Relaxed structures: SrNi2Ge

One point defect at a time was put into SrNi2Ge: Ni vacancy; Ni-on-Ge antisite. The perfect cell has 32 atoms. Its lattice was held, and the atoms relaxed.

SrNi2Ge (P63/mmc), relaxed in r2SCAN:
{"group": "P6_3/mmc", "cell": {"a": 4.097, "c": 10.469}, "sites": [["Ge", "2a", 0, 0, 0], ["Ni", "4f", "1/3", "2/3", 0.5321], ["Sr", "2c", "1/3", "2/3", 0.25]]}

SrNi2Ge (P63/mmc), relaxed in PBEsol:
{"group": "P6_3/mmc", "cell": {"a": 4.078, "c": 10.357}, "sites": [["Ge", "2a", 0, 0, 0], ["Ni", "4f", "1/3", "2/3", 0.0333], ["Sr", "2d", "1/3", "2/3", 0.75]]}

SrNi2Ge (P63/mmc), relaxed in r2SCAN+rVV10:
{"group": "P6_3/mmc", "cell": {"a": 4.083, "c": 10.397}, "sites": [["Ge", "2a", 0, 0, 0], ["Ni", "4f", "1/3", "2/3", 0.0328], ["Sr", "2d", "1/3", "2/3", 0.75]]}

A neutral Ni vacancy in SrNi2Ge (P63/mmc), 32-atom cell, relaxed in r2SCAN:
{"group": "P3m1", "cell": {"a": 8.194, "c": 10.469}, "sites": [["Ge", "1b", "1/3", "2/3", 0.0009], ["Ge", "1b", "1/3", "2/3", 0.5111], ["Ge", "3d", 0.3328, 0.1664, 0.9995], ["Ge", "3d", 0.3342, 0.1671, 0.4907], ["Ni", "1a", 0, 0, 0.9693], ["Ni", "1c", "2/3", "1/3", 0.0282], ["Ni", "1c", "2/3", "1/3", 0.4574], ["Ni", "3d", 0.0001, 0.5001, 0.9671], ["Ni", "3d", 0.1663, 0.3326, 0.4719], ["Ni", "3d", 0.1667, 0.3334, 0.033], ["Ni", "3d", 0.5003, 0.0006, 0.5328], ["Sr", "1a", 0, 0, 0.2649], ["Sr", "1c", "2/3", "1/3", 0.7448], ["Sr", "3d", 0.0001, 0.5001, 0.2492], ["Sr", "3d", 0.1677, 0.3353, 0.7525]]}

A neutral Ni vacancy in SrNi2Ge (P63/mmc), 32-atom cell, relaxed in PBEsol:
{"group": "P3m1", "cell": {"a": 8.155, "c": 10.357}, "sites": [["Ge", "1b", "1/3", "2/3", 0.0007], ["Ge", "1b", "1/3", "2/3", 0.5108], ["Ge", "3d", 0.3329, 0.1665, 0.9997], ["Ge", "3d", 0.3331, 0.1665, 0.4906], ["Ni", "1a", 0, 0, 0.9689], ["Ni", "1c", "2/3", "1/3", 0.0299], ["Ni", "1c", "2/3", "1/3", 0.457], ["Ni", "3d", 0.0001, 0.5001, 0.9659], ["Ni", "3d", 0.1661, 0.3323, 0.4708], ["Ni", "3d", 0.1667, 0.3335, 0.0341], ["Ni", "3d", 0.5006, 0.0011, 0.5338], ["Sr", "1a", 0, 0, 0.2637], ["Sr", "1c", "2/3", "1/3", 0.7453], ["Sr", "3d", 0.0003, 0.5002, 0.2492], ["Sr", "3d", 0.1676, 0.3353, 0.7526]]}

A neutral Ni vacancy in SrNi2Ge (P63/mmc), 32-atom cell, relaxed in r2SCAN+rVV10:
{"group": "P3m1", "cell": {"a": 8.167, "c": 10.397}, "sites": [["Ge", "1b", "1/3", "2/3", 0.0007], ["Ge", "1b", "1/3", "2/3", 0.5111], ["Ge", "3d", 0.3329, 0.1664, 0.9996], ["Ge", "3d", 0.3336, 0.1668, 0.4909], ["Ni", "1a", 0, 0, 0.9687], ["Ni", "1c", "2/3", "1/3", 0.0293], ["Ni", "1c", "2/3", "1/3", 0.457], ["Ni", "3d", 0.0001, 0.5, 0.9664], ["Ni", "3d", 0.1664, 0.3327, 0.4712], ["Ni", "3d", 0.1667, 0.3334, 0.0337], ["Ni", "3d", 0.5004, 0.0009, 0.5335], ["Sr", "1a", 0, 0, 0.2642], ["Sr", "1c", "2/3", "1/3", 0.7451], ["Sr", "3d", 0.0003, 0.5002, 0.2492], ["Sr", "3d", 0.1674, 0.3348, 0.7523]]}

A neutral Ni-on-Ge antisite in SrNi2Ge (P63/mmc), 32-atom cell, relaxed in r2SCAN:
{"group": "P-3m1", "cell": {"a": 8.194, "c": 10.469}, "sites": [["Ge", "1b", 0, 0, 0.5], ["Ge", "3e", 0, 0.5, 0], ["Ge", "3f", 0, 0.5, 0.5], ["Ni", "1a", 0, 0, 0], ["Ni", "2d", "1/3", "2/3", 0.0338], ["Ni", "2d", "1/3", "2/3", 0.4684], ["Ni", "6i", 0.1656, 0.3312, 0.9702], ["Ni", "6i", 0.1667, 0.3335, 0.5313], ["Sr", "2d", "1/3", "2/3", 0.7506], ["Sr", "6i", 0.1641, 0.3282, 0.2478]]}

A neutral Ni-on-Ge antisite in SrNi2Ge (P63/mmc), 32-atom cell, relaxed in PBEsol:
{"group": "P-3m1", "cell": {"a": 8.155, "c": 10.357}, "sites": [["Ge", "1b", 0, 0, 0.5], ["Ge", "3e", 0, 0.5, 0], ["Ge", "3f", 0, 0.5, 0.5], ["Ni", "1a", 0, 0, 0], ["Ni", "2d", "1/3", "2/3", 0.0344], ["Ni", "2d", "1/3", "2/3", 0.4669], ["Ni", "6i", 0.1657, 0.3314, 0.9692], ["Ni", "6i", 0.1668, 0.3335, 0.5322], ["Sr", "2d", "1/3", "2/3", 0.7502], ["Sr", "6i", 0.1638, 0.3277, 0.2477]]}

A neutral Ni-on-Ge antisite in SrNi2Ge (P63/mmc), 32-atom cell, relaxed in r2SCAN+rVV10:
{"group": "P-3m1", "cell": {"a": 8.167, "c": 10.397}, "sites": [["Ge", "1b", 0, 0, 0.5], ["Ge", "3e", 0, 0.5, 0], ["Ge", "3f", 0, 0.5, 0.5], ["Ni", "1a", 0, 0, 0], ["Ni", "2d", "1/3", "2/3", 0.0345], ["Ni", "2d", "1/3", "2/3", 0.4675], ["Ni", "6i", 0.1655, 0.3311, 0.9695], ["Ni", "6i", 0.1668, 0.3335, 0.5319], ["Sr", "2d", "1/3", "2/3", 0.7506], ["Sr", "6i", 0.1641, 0.3282, 0.2479]]}
